Relaxed structures: SiSn

Biaxial strain was applied to SiSn in the (001) plane. Positive strain is tensile. The atoms and the rest of the lattice relaxed, so that the only stress is the imposed one.

SiSn (I-4), relaxed in HSE06 (VASP):
{"group": "I-4", "cell": {"a": 9.447, "c": 5.985}, "sites": [["Si", "2c", 0, 0.5, 0.25], ["Si", "8g", 0.0932, 0.316, 0.02], ["Sn", "2b", 0, 0, 0.5], ["Sn", "8g", 0.1072, 0.7846, 0.7681]]}

SiSn (I-4), relaxed in PBEsol (VASP):
{"group": "I-4", "cell": {"a": 9.43, "c": 5.978}, "sites": [["Si", "2c", 0, 0.5, 0.25], ["Si", "8g", 0.0934, 0.3162, 0.0205], ["Sn", "2b", 0, 0, 0.5], ["Sn", "8g", 0.1071, 0.7841, 0.7688]]}

SiSn (I-4), relaxed in BEEF-vdW (VASP):
{"group": "I-4", "cell": {"a": 9.578, "c": 6.071}, "sites": [["Si", "2c", 0, 0.5, 0.25], ["Si", "8g", 0.0926, 0.3172, 0.0216], ["Sn", "2b", 0, 0, 0.5], ["Sn", "8g", 0.1075, 0.7836, 0.769]]}

SiSn (I-4), -1.6% biaxial strain in the (001) plane, relaxed in HSE06 (VASP):
{"group": "I-4", "cell": {"a": 9.296, "c": 6.062}, "sites": [["Si", "2a", 0, 0, 0], ["Si", "8g", 0.0935, 0.8164, 0.77], ["Sn", "2c", 0, 0.5, 0.25], ["Sn", "8g", 0.107, 0.2841, 0.5185]]}

SiSn (I-4), -1.6% biaxial strain in the (001) plane, relaxed in PBEsol (VASP):
{"group": "I-4", "cell": {"a": 9.279, "c": 6.06}, "sites": [["Si", "2b", 0, 0, 0.5], ["Si", "8g", 0.0939, 0.8167, 0.2705], ["Sn", "2d", 0, 0.5, 0.75], ["Sn", "8g", 0.1069, 0.2837, 0.0193]]}

SiSn (I-4), -1.6% biaxial strain in the (001) plane, relaxed in r2SCAN (VASP):
{"group": "I-4", "cell": {"a": 9.312, "c": 6.073}, "sites": [["Si", "2c", 0, 0.5, 0.25], ["Si", "8g", 0.0934, 0.3166, 0.0203], ["Sn", "2b", 0, 0, 0.5], ["Sn", "8g", 0.107, 0.784, 0.7686]]}

SiSn (I-4), -1.6% biaxial strain in the (001) plane, relaxed in BEEF-vdW (VASP):
{"group": "I-4", "cell": {"a": 9.425, "c": 6.147}, "sites": [["Si", "2c", 0, 0.5, 0.25], ["Si", "8g", 0.0931, 0.3176, 0.0217], ["Sn", "2b", 0, 0, 0.5], ["Sn", "8g", 0.1072, 0.7831, 0.7695]]}

SiSn (I-4), -0.8% biaxial strain in the (001) plane, relaxed in HSE06 (VASP):
{"group": "I-4", "cell": {"a": 9.371, "c": 6.024}, "sites": [["Si", "2c", 0, 0.5, 0.25], ["Si", "8g", 0.0933, 0.3162, 0.02], ["Sn", "2b", 0, 0, 0.5], ["Sn", "8g", 0.1071, 0.7843, 0.7683]]}

SiSn (I-4), -0.8% biaxial strain in the (001) plane, relaxed in PBEsol (VASP):
{"group": "I-4", "cell": {"a": 9.355, "c": 6.019}, "sites": [["Si", "2c", 0, 0.5, 0.25], ["Si", "8g", 0.0937, 0.3165, 0.0205], ["Sn", "2b", 0, 0, 0.5], ["Sn", "8g", 0.107, 0.7839, 0.769]]}

SiSn (I-4), -0.8% biaxial strain in the (001) plane, relaxed in r2SCAN (VASP):
{"group": "I-4", "cell": {"a": 9.387, "c": 6.034}, "sites": [["Si", "2b", 0, 0, 0.5], ["Si", "8g", 0.0933, 0.8164, 0.2703], ["Sn", "2d", 0, 0.5, 0.75], ["Sn", "8g", 0.1071, 0.2843, 0.0184]]}

SiSn (I-4), -0.8% biaxial strain in the (001) plane, relaxed in BEEF-vdW (VASP):
{"group": "I-4", "cell": {"a": 9.502, "c": 6.109}, "sites": [["Si", "2c", 0, 0.5, 0.25], ["Si", "8g", 0.0929, 0.3174, 0.0217], ["Sn", "2b", 0, 0, 0.5], ["Sn", "8g", 0.1074, 0.7834, 0.7692]]}

SiSn (I-4), +0.8% biaxial strain in the (001) plane, relaxed in HSE06 (VASP):
{"group": "I-4", "cell": {"a": 9.522, "c": 5.947}, "sites": [["Si", "2c", 0, 0.5, 0.25], ["Si", "8g", 0.093, 0.3158, 0.02], ["Sn", "2b", 0, 0, 0.5], ["Sn", "8g", 0.1072, 0.7848, 0.7679]]}

SiSn (I-4), +0.8% biaxial strain in the (001) plane, relaxed in PBEsol (VASP):
{"group": "I-4", "cell": {"a": 9.506, "c": 5.936}, "sites": [["Si", "2b", 0, 0, 0.5], ["Si", "8g", 0.0932, 0.816, 0.2706], ["Sn", "2d", 0, 0.5, 0.75], ["Sn", "8g", 0.1072, 0.2844, 0.0186]]}

SiSn (I-4), +0.8% biaxial strain in the (001) plane, relaxed in r2SCAN (VASP):
{"group": "I-4", "cell": {"a": 9.539, "c": 5.957}, "sites": [["Si", "2c", 0, 0.5, 0.25], ["Si", "8g", 0.0929, 0.316, 0.0203], ["Sn", "2b", 0, 0, 0.5], ["Sn", "8g", 0.1073, 0.7846, 0.768]]}

SiSn (I-4), +0.8% biaxial strain in the (001) plane, relaxed in BEEF-vdW (VASP):
{"group": "I-4", "cell": {"a": 9.655, "c": 6.033}, "sites": [["Si", "2c", 0, 0.5, 0.25], ["Si", "8g", 0.0924, 0.317, 0.0217], ["Sn", "2b", 0, 0, 0.5], ["Sn", "8g", 0.1076, 0.7838, 0.7688]]}

SiSn (I-4), +1.6% biaxial strain in the (001) plane, relaxed in HSE06 (VASP):
{"group": "I-4", "cell": {"a": 9.598, "c": 5.908}, "sites": [["Si", "2c", 0, 0.5, 0.25], ["Si", "8g", 0.0928, 0.3156, 0.02], ["Sn", "2b", 0, 0, 0.5], ["Sn", "8g", 0.1073, 0.785, 0.7677]]}

SiSn (I-4), +1.6% biaxial strain in the (001) plane, relaxed in PBEsol (VASP):
{"group": "I-4", "cell": {"a": 9.581, "c": 5.894}, "sites": [["Si", "2c", 0, 0.5, 0.25], ["Si", "8g", 0.093, 0.3158, 0.0206], ["Sn", "2b", 0, 0, 0.5], ["Sn", "8g", 0.1074, 0.7846, 0.7684]]}

SiSn (I-4), +1.6% biaxial strain in the (001) plane, relaxed in r2SCAN (VASP):
{"group": "I-4", "cell": {"a": 9.614, "c": 5.918}, "sites": [["Si", "2c", 0, 0.5, 0.25], ["Si", "8g", 0.0927, 0.3158, 0.0203], ["Sn", "2b", 0, 0, 0.5], ["Sn", "8g", 0.1074, 0.7848, 0.7678]]}

SiSn (I-4), +1.6% biaxial strain in the (001) plane, relaxed in BEEF-vdW (VASP):
{"group": "I-4", "cell": {"a": 9.732, "c": 5.994}, "sites": [["Si", "2a", 0, 0, 0], ["Si", "8g", 0.0922, 0.8169, 0.7717], ["Sn", "2c", 0, 0.5, 0.25], ["Sn", "8g", 0.1078, 0.2839, 0.5185]]}

SiSn (I-4), +1.6% biaxial strain in the (001) plane, other dimensions held, relaxed in HSE06 (VASP):
{"group": "I-4", "cell": {"a": 9.598, "c": 5.985}, "sites": [["Si", "2c", 0, 0.5, 0.25], ["Si", "8g", 0.0928, 0.3157, 0.0197], ["Sn", "2b", 0, 0, 0.5], ["Sn", "8g", 0.1072, 0.7849, 0.7674]]}

SiSn (I-4), +1.6% biaxial strain in the (001) plane, other dimensions held, relaxed in PBEsol (VASP):
{"group": "I-4", "cell": {"a": 9.581, "c": 5.978}, "sites": [["Si", "2c", 0, 0.5, 0.25], ["Si", "8g", 0.093, 0.3159, 0.0203], ["Sn", "2b", 0, 0, 0.5], ["Sn", "8g", 0.1073, 0.7845, 0.7681]]}

SiSn (I-4), +1.6% biaxial strain in the (001) plane, other dimensions held, relaxed in r2SCAN (VASP):
{"group": "I-4", "cell": {"a": 9.614, "c": 5.996}, "sites": [["Si", "2c", 0, 0.5, 0.25], ["Si", "8g", 0.0927, 0.3159, 0.0201], ["Sn", "2b", 0, 0, 0.5], ["Sn", "8g", 0.1073, 0.7848, 0.7675]]}

SiSn (I-4), +1.6% biaxial strain in the (001) plane, other dimensions held, relaxed in BEEF-vdW (VASP):
{"group": "I-4", "cell": {"a": 9.732, "c": 6.071}, "sites": [["Si", "2c", 0, 0.5, 0.25], ["Si", "8g", 0.0922, 0.317, 0.0215], ["Sn", "2b", 0, 0, 0.5], ["Sn", "8g", 0.1077, 0.7839, 0.7683]]}
